Computed properties of ZrTaTi2V2Ru2 (P-4m2)

This crystal was built from ZrTiMnRu (F-43m) by replacing 50% of the Zr by Hf in an ordered pattern, then replacing Mn by V, then replacing Hf by Ta.

Our DFT code relaxed the cell in r2SCAN, with our DFT code's soft PAW datasets, plane waves to 500 eV, Gaussian smearing of 0.1 eV. A copy was also relaxed with the hybrid HSE06 (our DFT code) and PBEsol (our DFT code).

Computing times, on virtual CPUs of a shared AMD EPYC server
Method | k-points | One run
r2SCAN (our DFT code) | 7×7×3 | 1.8 min on 2 CPUs
r2SCAN (VASP) | 7×7×3 | not given
PBEsol (our DFT code) | 7×7×3 | 2.4 min on 1 CPU
MS-PBEl (VASP) | 7×7×3 | not given
r2SCAN+D3(BJ) (our DFT code) | 7×7×3 | 2.2 min on 1 CPU
HSE06 (our DFT code) | 7×7×3 | 2.1 min on 16 CPUs
HSEsol (our DFT code) | 7×7×3 | 2.3 min on 16 CPUs
PBEsol+DMFT (w2dynamics) | 8×8×6 | not given
One run is the wall time to compute the 16-atom cell from scratch, at fixed geometry with those k-points, plus any analysis of its bands, orbitals and charges, which differs between methods. DMFT's k-points and times are for primitive cells, which can have fewer atoms, and one run covers its bands and all the iterations of its loop.

r2SCAN tends to overstate a metal's moments. HSE06 tends to make a metal's bands too wide and its moments too large, so a GGA is often nearer to measurement. The density of states is a broadened average over interpolated bands, and can be 20% or more from the value at the Fermi level itself. Bulk ZrTaTi2V2Ru2 was computed with one antiparallel order, which can lower its symmetry. At its relaxed geometry under PBEsol, the parallel order ends within 15 meV per magnetic atom, so the true order is left open. That test may not hold for r2SCAN, which finds much larger moments.

Property | r2SCAN | HSE06 | PBEsol
Formation energy (eV/atom) | −0.355 | −0.541 | −0.252
Volume per atom (Å³) | 15.97 | 16.08 | 15.29
Density of states within 0.4 eV of E_F (states/eV per atom) | 0.74 | 0.39 | 1.14

It has no band gap in r2SCAN. It has none in HSE06 or HSEsol either. Dynamical mean-field theory (PBEsol+DMFT in w2dynamics; U = 4.7 eV and J = 0.62 eV on Ru d; U = 3.7 eV and J = 0.57 eV on Ti d; U = 4.9 eV and J = 0.64 eV on V d) describes the paramagnet at 600 K. Such results depend on U and J. The paramagnet is a metal whose quasiparticles are damped, so its mass enhancement is rough. It has a mass enhancement of 2.4 and unscreened d moments of up to 1.6 μB.

At 0 K, the machine-learned potential PET-OMat-S finds no imaginary vibration in a supercell of 64 atoms.

The crystal is tetragonal (P-4m2). Its 16-atom cell in POSCAR format:
ZrTaTi2V2Ru2
1.0
0 3.1666 3.1666
0 -3.1666 3.1666
12.7379 0 0
Ti V Ta Zr Ru
4 4 2 2 4
Direct
0 0 0.25
0.5 0.5 0
0 0 0.75
0.5 0.5 0.5
0.5 0 0.3758
0 0.5 0.1242
0.5 0 0.8758
0 0.5 0.6242
0 0 0
0 0 0.5
0.5 0.5 0.25
0.5 0.5 0.75
0.5 0 0.1187
0 0.5 0.3813
0.5 0 0.6187
0 0.5 0.8813